NbTa2Mo (Fm-3m)

NbTa2Mo was derived from NbW2Mo (Fm-3m) by replacing W by Ta.

r2SCAN: meta-GGA DFT (our DFT code), gave the structure
PBEsol: plane-wave DFT (our DFT code), relaxed for itself

Computing times, on virtual CPUs of a shared AMD EPYC server
Method | k-points | One run
r2SCAN (our DFT code) | 10×10×10 | 22 s on 1 CPU
PBEsol (our DFT code) | 10×10×10 | 15 s on 1 CPU
r2SCAN-L (VASP) | 10×10×10 | not given
rSCAN (GPAW) | 10×10×10 | not given
HSE06 (our DFT code) | 8×8×8 | 22 s on 4 CPUs
HSE12s+SOC (our DFT code) | 8×8×8 | 63 s on 12 CPUs
PBEsol+DMFT (w2dynamics) | 16×16×16 | not given
One run is the wall time to compute the 4-atom cell from scratch, at fixed geometry with those k-points, plus any analysis of its bands, orbitals and charges, which differs between methods. DMFT's k-points and times are for primitive cells, which can have fewer atoms, and one run covers its bands and all the iterations of its loop.

The plasma energy is the unscreened one, from the bands' slopes on the Fermi surface, which was sampled on a fine grid of its own, and not on the k-mesh. It is not the plasmon's energy, which is shifted by transitions between bands. Among metals that have been measured, Drude fits to optical data mostly come within 10% of such values for simple and noble metals. They are up to about 40% lower for transition metals and their compounds, and lower still for strongly correlated ones. Spin-orbit coupling can matter with Ta: in tests on metals with 5d elements, it lowered the plasma energy by 5% typically and 17% at most. The resistivity is only the part that phonons cause in a perfect, ordered crystal, by the Boltzmann equation with harmonic phonons and no thermal expansion. ABINIT's is scaled to our DFT code's PBEsol plasma energy. In tests, half of 74 compounds measured 1.1 to 2 times r2SCAN's value, or 1.2 to 2.1 times PBEsol's, in part from their defects. A quarter measured more, carbides often several times as much, and a few about a third less than was computed. Spin-orbit coupling is left out, and can matter with Ta: in tests with Ta, W, Re, Ir and Pt, leaving it out put the resistivity 4 to 36% low.

Property | Method and value
Formation energy (eV/atom) | r2SCAN gives −0.076, PBEsol gives −0.083
Volume per atom (Å³) | r2SCAN gives 17.26, PBEsol gives 16.88
Resistivity from phonons at 300 K (mean over directions), in μΩ cm | r2SCAN gives 11.39, PBEsol gives 9.71
Drude plasma energy (mean over directions), in eV | r2SCAN gives 8.37, PBEsol gives 8.56

It has no band gap in r2SCAN, and the states at the Fermi level are mainly Ta d, Nb d and Mo d. It has none in HSE06 or HSE12s+SOC either. Dynamical mean-field theory (PBEsol+DMFT in w2dynamics; U = 3.2 eV and J = 0.53 eV on Mo d; U = 3 eV and J = 0.48 eV on Nb d) describes the paramagnet at 600 K. Such results depend on U and J. The paramagnet is a Fermi liquid. It has a mass enhancement of 1.1 and no large unscreened d moment.

At 0 K, r2SCAN finds no imaginary vibration in a supercell of 256 atoms.

The crystal is cubic (Fm-3m). Its primitive cell in fractional coordinates:
a, b, c = 4.604, 4.604, 4.604 Å; α, β, γ = 60°, 60°, 60°
Nb 0 0 0
Mo 0.5 0.5 0.5
Ta 0.25 0.25 0.25
Ta 0.75 0.75 0.75